Tetragonal PtIn6 from first principles

PtIn6 was derived from NiIn6 (P4/mmm) by replacing Ni by Pt.

Our DFT code relaxed the cell in r2SCAN, with our DFT code's soft PAW datasets, plane waves to 500 eV, Gaussian smearing of 0.1 eV. A copy was also relaxed with PBEsol (our DFT code), the machine-learned potential SevenNet-0 and BEEF-vdW (VASP).

Computing times, on virtual CPUs of a shared AMD EPYC server
Method | k-points | One run
r2SCAN (our DFT code) | 9×9×5 | 34 s on 1 CPU
r2SCAN (VASP) | 9×9×5 | not given
PBEsol (our DFT code) | 9×9×5 | 35 s on 1 CPU
BEEF-vdW (VASP) | 9×9×5 | not given
r2SCAN (our DFT code, second run) | 9×9×5 | 28 s on 1 CPU
HSE06 (our DFT code) | 7×7×4 | 47 s on 4 CPUs
HISS+SOC (our DFT code) | 7×7×4 | 2.2 min on 16 CPUs
SevenNet-0 | n/a | under 1 s on 1 CPU
One run is the wall time to compute the 7-atom cell from scratch, at fixed geometry with those k-points, plus any analysis of its bands, orbitals and charges, which differs between methods.

BEEF-vdW is a GGA with nonlocal correlation for dispersion forces, fitted with surface chemistry in mind. The density of states is a broadened average over interpolated bands, and can be 20% or more from the value at the Fermi level itself.

Method | Formation energy (eV/atom) | Volume per atom (Å³) | Density of states at E_F (states/eV per atom) | Highest phonon at Γ (cm⁻¹)
r2SCAN | −0.185 | 24.49 | 0.45 | n/a
PBEsol | −0.138 | 23.99 | 0.48 | 148
SevenNet-0 | −0.192 | 25.73 | n/a | 126
BEEF-vdW | −0.123 | 26.62 | 0.54 | n/a

It has no band gap in r2SCAN, and the states at the Fermi level are mainly In p and In s. It has none in HSE06 or HISS+SOC either. With 12×12×7 k-points in place of 9×9×5, r2SCAN gives a density of states at E_F of 0.49 states/eV per atom.

At 0 K, PBEsol finds an imaginary vibration in a supercell of 126 atoms, which may only come from too few k-points.

Tetragonal, P4/mmm (No. 123), with a = 4.557 Å, c = 8.255 Å
Pt 1a (0, 0, 0)
In 1b (0, 0, 1/2), 1d (1/2, 1/2, 1/2), 4i (0, 1/2, 0.197)